Crystal record: YInB2N4 (Pmmm)

This crystal was modelled from YScAl2N4 (Pmmm; itself made from ScN by substitution) by replacing Sc by In, then replacing Al by B.

Method
Structure relaxed by PBEsol in the program VASP. Relaxed separately: the machine-learned potential PET-MAD-S 1.6.

Computing times, on virtual CPUs of a shared server
Method | k-points | One run
PBEsol (VASP) | 12×8×6 | 3.1 min on 2 CPUs
PET-MAD-S 1.6 | n/a | under 1 s on 1 CPU
One run is the wall time to compute the 8-atom cell from scratch, at fixed geometry with those k-points, plus any analysis of its bands, orbitals and charges, which differs between methods.

A machine-learned potential finds that this structure, once disturbed, distorts and gains at least 1652 meV per atom. The density of states is a broadened average over interpolated bands, and can be 20% or more from the value at the Fermi level itself.

Structure
The crystal is orthorhombic, Pmmm (No. 47), with a = 3.129 Å, b = 4.379 Å, c = 6.151 Å. Its sites are N 1g (0, 1/2, 1/2), 2s (1/2, 0, 0.259), 1e (0, 1/2, 0); B 2t (1/2, 1/2, 0.252); In 1c (0, 0, 1/2); Y 1a (0, 0, 0).

Properties
Formation energy (eV/atom): PBEsol gives 0.735, PET-MAD-S 1.6 gives 0.743
Volume per atom (Å³): PBEsol gives 10.53, PET-MAD-S 1.6 gives 10.78
Density of states at E_F (states/eV per atom): PBEsol gives 0.38

It has no band gap in PBEsol, and the states at the Fermi level are mainly N p.

Stability
At 0 K, PET-MAD-S 1.6 finds it unstable, with imaginary vibration at the zone centre (down to 723i cm⁻¹). In PBEsol it is unstable against its elements.